Relaxed structures: Y3GaO6

Hydrostatic pressure was applied to Y3GaO6. The atoms and the lattice relaxed at each pressure.

Y3GaO6 (Cmc21), relaxed in LDA (GPAW):
{"group": "Cmc2_1", "cell": {"a": 8.697, "b": 10.917, "c": 5.342}, "sites": [["Ga", "4a", 0, 0.3076, 0.4235], ["O", "4a", 0, 0.2834, 0.7676], ["O", "4a", 0, 0.4645, 0.2721], ["O", "8b", 0.1602, 0.0166, 0.7276], ["O", "8b", 0.1611, 0.2354, 0.2388], ["Y", "4a", 0, 0.1021, 0.0022], ["Y", "8b", 0.1932, 0.3952, 0.9538]]}

Y3GaO6 (Cmc21), relaxed in N12 (VASP):
{"group": "Cmc2_1", "cell": {"a": 8.768, "b": 11.002, "c": 5.361}, "sites": [["Ga", "4a", 0, 0.3067, 0.4219], ["O", "4a", 0, 0.285, 0.7598], ["O", "4a", 0, 0.4606, 0.2782], ["O", "8b", 0.1578, 0.2357, 0.243], ["O", "8b", 0.1604, 0.0164, 0.7263], ["Y", "4a", 0, 0.1021, 0.0003], ["Y", "8b", 0.1935, 0.3945, 0.9536]]}

Y3GaO6 (Cmc21), relaxed in r2SCAN+D3(BJ)+SOC (our DFT code):
{"group": "Cmc2_1", "cell": {"a": 8.817, "b": 11.057, "c": 5.39}, "sites": [["Ga", "4a", 0, 0.3069, 0.422], ["O", "4a", 0, 0.2844, 0.7584], ["O", "4a", 0, 0.4606, 0.2785], ["O", "8b", 0.1578, 0.2363, 0.2437], ["O", "8b", 0.1604, 0.0167, 0.7261], ["Y", "4a", 0, 0.1025, 0.0003], ["Y", "8b", 0.1931, 0.3947, 0.9535]]}

Y3GaO6 (Cmc21), at 4 GPa, relaxed in HSE06 (our DFT code):
{"group": "Cmc2_1", "cell": {"a": 8.753, "b": 10.979, "c": 5.357}, "sites": [["Ga", "4a", 0, 0.3069, 0.422], ["O", "4a", 0, 0.2843, 0.7591], ["O", "4a", 0, 0.4611, 0.2778], ["O", "8b", 0.1582, 0.2362, 0.243], ["O", "8b", 0.1604, 0.0168, 0.7265], ["Y", "4a", 0, 0.1025, 0.0005], ["Y", "8b", 0.193, 0.3947, 0.9537]]}

Y3GaO6 (Cmc21), at 4 GPa, relaxed in PBEsol (our DFT code):
{"group": "Cmc2_1", "cell": {"a": 8.713, "b": 10.923, "c": 5.343}, "sites": [["Ga", "4a", 0, 0.3074, 0.423], ["O", "4a", 0, 0.2832, 0.7611], ["O", "4a", 0, 0.463, 0.2757], ["O", "8b", 0.1595, 0.2366, 0.2418], ["O", "8b", 0.1602, 0.0168, 0.727], ["Y", "4a", 0, 0.1026, 0.0018], ["Y", "8b", 0.1927, 0.3951, 0.9532]]}

Y3GaO6 (Cmc21), at 4 GPa, relaxed in r2SCAN (our DFT code):
{"group": "Cmc2_1", "cell": {"a": 8.766, "b": 10.989, "c": 5.367}, "sites": [["Ga", "4a", 0, 0.3071, 0.4224], ["O", "4a", 0, 0.2837, 0.7586], ["O", "4a", 0, 0.4615, 0.2784], ["O", "8b", 0.1584, 0.2367, 0.2433], ["O", "8b", 0.1604, 0.0169, 0.7263], ["Y", "4a", 0, 0.1027, 0.0005], ["Y", "8b", 0.1928, 0.3948, 0.9533]]}

Y3GaO6 (Cmc21), at 4 GPa, relaxed in N12 (VASP):
{"group": "Cmc2_1", "cell": {"a": 8.69, "b": 10.897, "c": 5.326}, "sites": [["Ga", "4a", 0, 0.3071, 0.4226], ["O", "4a", 0, 0.2839, 0.7602], ["O", "4a", 0, 0.4619, 0.2778], ["O", "8b", 0.1587, 0.2362, 0.2424], ["O", "8b", 0.1604, 0.0167, 0.7266], ["Y", "4a", 0, 0.1025, 0.0005], ["Y", "8b", 0.193, 0.3948, 0.9534]]}

Y3GaO6 (Cmc21), at 4 GPa, relaxed in r2SCAN+D3(BJ)+SOC (our DFT code):
{"group": "Cmc2_1", "cell": {"a": 8.74, "b": 10.954, "c": 5.355}, "sites": [["Ga", "4a", 0, 0.3072, 0.4226], ["O", "4a", 0, 0.2833, 0.7587], ["O", "4a", 0, 0.4619, 0.2781], ["O", "8b", 0.1587, 0.2368, 0.2432], ["O", "8b", 0.1604, 0.017, 0.7265], ["Y", "4a", 0, 0.1028, 0.0007], ["Y", "8b", 0.1926, 0.3949, 0.9532]]}

Y3GaO6 (Cmc21), at 8 GPa, relaxed in HSE06 (our DFT code):
{"group": "Cmc2_1", "cell": {"a": 8.681, "b": 10.884, "c": 5.325}, "sites": [["Ga", "4a", 0, 0.3071, 0.4226], ["O", "4a", 0, 0.2833, 0.7593], ["O", "4a", 0, 0.4622, 0.2775], ["O", "8b", 0.1591, 0.2367, 0.2425], ["O", "8b", 0.1604, 0.017, 0.7268], ["Y", "4a", 0, 0.1029, 0.0009], ["Y", "8b", 0.1926, 0.395, 0.9534]]}

Y3GaO6 (Cmc21), at 8 GPa, relaxed in PBEsol (our DFT code):
{"group": "Cmc2_1", "cell": {"a": 8.642, "b": 10.829, "c": 5.31}, "sites": [["Ga", "4a", 0, 0.3077, 0.4235], ["O", "4a", 0, 0.2822, 0.7612], ["O", "4a", 0, 0.464, 0.2747], ["O", "8b", 0.1602, 0.0172, 0.7275], ["O", "8b", 0.1604, 0.237, 0.2415], ["Y", "4a", 0, 0.1029, 0.0025], ["Y", "8b", 0.1922, 0.3953, 0.9529]]}

Y3GaO6 (Cmc21), at 8 GPa, relaxed in r2SCAN (our DFT code):
{"group": "Cmc2_1", "cell": {"a": 8.695, "b": 10.895, "c": 5.335}, "sites": [["Ga", "4a", 0, 0.3073, 0.4229], ["O", "4a", 0, 0.2827, 0.7588], ["O", "4a", 0, 0.4625, 0.2776], ["O", "8b", 0.1593, 0.2371, 0.2429], ["O", "8b", 0.1604, 0.0172, 0.7267], ["Y", "4a", 0, 0.103, 0.0011], ["Y", "8b", 0.1923, 0.395, 0.953]]}

Y3GaO6 (Cmc21), at 8 GPa, relaxed in N12 (VASP):
{"group": "Cmc2_1", "cell": {"a": 8.619, "b": 10.802, "c": 5.294}, "sites": [["Ga", "4a", 0, 0.3077, 0.4231], ["O", "4a", 0, 0.2828, 0.7604], ["O", "4a", 0, 0.4633, 0.277], ["O", "8b", 0.1595, 0.2368, 0.2421], ["O", "8b", 0.1604, 0.0169, 0.7269], ["Y", "4a", 0, 0.1029, 0.0009], ["Y", "8b", 0.1927, 0.3949, 0.9531]]}

Y3GaO6 (Cmc21), at 8 GPa, relaxed in r2SCAN+D3(BJ)+SOC (our DFT code):
{"group": "Cmc2_1", "cell": {"a": 8.67, "b": 10.862, "c": 5.323}, "sites": [["Ga", "4a", 0, 0.3074, 0.423], ["O", "4a", 0, 0.2823, 0.7589], ["O", "4a", 0, 0.4629, 0.2773], ["O", "8b", 0.1595, 0.2372, 0.2428], ["O", "8b", 0.1604, 0.0173, 0.7269], ["Y", "4a", 0, 0.1031, 0.0014], ["Y", "8b", 0.1922, 0.3951, 0.9529]]}

Y3GaO6 (Cmc21), at 12 GPa, relaxed in HSE06 (our DFT code):
{"group": "Cmc2_1", "cell": {"a": 8.616, "b": 10.798, "c": 5.295}, "sites": [["Ga", "4a", 0, 0.3074, 0.423], ["O", "4a", 0, 0.2824, 0.7595], ["O", "4a", 0, 0.4632, 0.2765], ["O", "8b", 0.1599, 0.237, 0.2422], ["O", "8b", 0.1604, 0.0173, 0.7272], ["Y", "4a", 0, 0.1031, 0.0016], ["Y", "8b", 0.1922, 0.3951, 0.9532]]}

Y3GaO6 (Cmc21), at 12 GPa, relaxed in PBEsol (our DFT code):
{"group": "Cmc2_1", "cell": {"a": 8.577, "b": 10.744, "c": 5.281}, "sites": [["Ga", "4a", 0, 0.308, 0.424], ["O", "4a", 0, 0.2813, 0.7613], ["O", "4a", 0, 0.4649, 0.2733], ["O", "8b", 0.1601, 0.0176, 0.728], ["O", "8b", 0.1612, 0.2374, 0.2412], ["Y", "4a", 0, 0.1032, 0.0035], ["Y", "8b", 0.1918, 0.3955, 0.9526]]}

Y3GaO6 (Cmc21), at 12 GPa, relaxed in LDA (GPAW):
{"group": "Cmc2_1", "cell": {"a": 8.497, "b": 10.654, "c": 5.252}, "sites": [["Ga", "4a", 0, 0.3086, 0.4249], ["O", "4a", 0, 0.2804, 0.7685], ["O", "4a", 0, 0.4676, 0.2678], ["O", "8b", 0.1601, 0.0179, 0.7293], ["O", "8b", 0.1636, 0.2364, 0.2374], ["Y", "4a", 0, 0.1028, 0.0049], ["Y", "8b", 0.192, 0.3958, 0.9532]]}

Y3GaO6 (Cmc21), at 12 GPa, relaxed in N12 (VASP):
{"group": "Cmc2_1", "cell": {"a": 8.554, "b": 10.718, "c": 5.264}, "sites": [["Ga", "4a", 0, 0.3075, 0.4238], ["O", "4a", 0, 0.2818, 0.7606], ["O", "4a", 0, 0.464, 0.2766], ["O", "8b", 0.1603, 0.237, 0.2416], ["O", "8b", 0.1604, 0.0173, 0.7272], ["Y", "4a", 0, 0.1031, 0.0014], ["Y", "8b", 0.1922, 0.3951, 0.9529]]}

Y3GaO6 (Cmc21), at 12 GPa, relaxed in r2SCAN+D3(BJ)+SOC (our DFT code):
{"group": "Cmc2_1", "cell": {"a": 8.606, "b": 10.779, "c": 5.294}, "sites": [["Ga", "4a", 0, 0.3076, 0.4234], ["O", "4a", 0, 0.2815, 0.759], ["O", "4a", 0, 0.4637, 0.276], ["O", "8b", 0.1603, 0.2375, 0.2425], ["O", "8b", 0.1603, 0.0177, 0.7274], ["Y", "4a", 0, 0.1033, 0.0022], ["Y", "8b", 0.1918, 0.3953, 0.9527]]}
